Relaxed structures: PbHgSeTe

Hydrostatic pressure was applied to PbHgSeTe. The atoms and the lattice relaxed at each pressure.

PbHgSeTe (P4/mmm), unstable to distortion according to a learned potential, relaxed in PBEsol (VASP):
{"group": "P4/mmm", "cell": {"a": 4.378, "c": 5.902}, "sites": [["Hg", "1a", 0, 0, 0], ["Pb", "1d", 0.5, 0.5, 0.5], ["Se", "1c", 0.5, 0.5, 0], ["Te", "1b", 0, 0, 0.5]]}

PbHgSeTe (P4/mmm), at 2 GPa, relaxed in PBEsol (VASP):
{"group": "P4/mmm", "cell": {"a": 4.319, "c": 5.849}, "sites": [["Hg", "1a", 0, 0, 0], ["Pb", "1d", 0.5, 0.5, 0.5], ["Se", "1c", 0.5, 0.5, 0], ["Te", "1b", 0, 0, 0.5]]}

PbHgSeTe (P4/mmm), at 4 GPa, relaxed in PBEsol (VASP):
{"group": "P4/mmm", "cell": {"a": 4.271, "c": 5.802}, "sites": [["Hg", "1a", 0, 0, 0], ["Pb", "1d", 0.5, 0.5, 0.5], ["Se", "1c", 0.5, 0.5, 0], ["Te", "1b", 0, 0, 0.5]]}

PbHgSeTe (P4/mmm), at 6 GPa, relaxed in PBEsol (VASP):
{"group": "P4/mmm", "cell": {"a": 4.228, "c": 5.761}, "sites": [["Hg", "1a", 0, 0, 0], ["Pb", "1d", 0.5, 0.5, 0.5], ["Se", "1c", 0.5, 0.5, 0], ["Te", "1b", 0, 0, 0.5]]}
